Trigonal Pt7Rh3 from first principles

Pt7Rh3 was modelled from Ru7Rh3 (P3m1; itself made from Ru by substitution) by replacing Ru by Pt.

VASP relaxed the cell in PBEsol, with PBE PAW potentials (Rh_pv, Pt), a 450 eV cutoff, Gaussian smearing of 0.1 eV. A copy was also relaxed with the machine-learned potential PET-OMat-S.

Computing times, on virtual CPUs of a shared server
Method | k-points | One run
PBEsol (VASP) | 13×13×2 | 4.5 min on 8 CPUs
PET-OMat-S | n/a | under 1 s on 1 CPU
One run is the wall time to compute the 10-atom cell from scratch, at fixed geometry with those k-points, plus any analysis of its bands, orbitals and charges, which differs between methods.

The density of states is a broadened average over interpolated bands, and can be 20% or more from the value at the Fermi level itself. The spins were started parallel, and another order may lie lower.

Property | PBEsol | PET-OMat-S
Formation energy (eV/atom) | 0.064 | 0.051
Spin moment per atom (μB) | 0.05 | n/a
Volume per atom (Å³) | 14.67 | 15.26
Density of states at E_F (states/eV per atom) | 1.85 | n/a

It has no band gap in PBEsol, and the states at the Fermi level are mainly Pt d and Rh d. With 17×17×3 k-points in place of 13×13×2, PBEsol gives a spin moment per atom of 0.08 μB.

At 0 K, PET-OMat-S finds a vibration that is very soft or unstable. In PBEsol it is unstable against its elements.

The crystal is trigonal (P3m1). Its primitive cell in POSCAR format:
Pt7Rh3
1.0
1.3581 0 2.3523
-2.7162 0 0
0 -22.9591 0
Pt Rh
7 3
Direct
0.6667 0.3333 0.1504
0.3333 0.6667 0.2539
0.6667 0.3333 0.5434
0.3333 0.6667 0.6464
0.6667 0.3333 0.7492
0.3333 0.6667 0.8519
0.6667 0.3333 0.9549
0.3333 0.6667 0.0525
0.6667 0.3333 0.3525
0.3333 0.6667 0.4449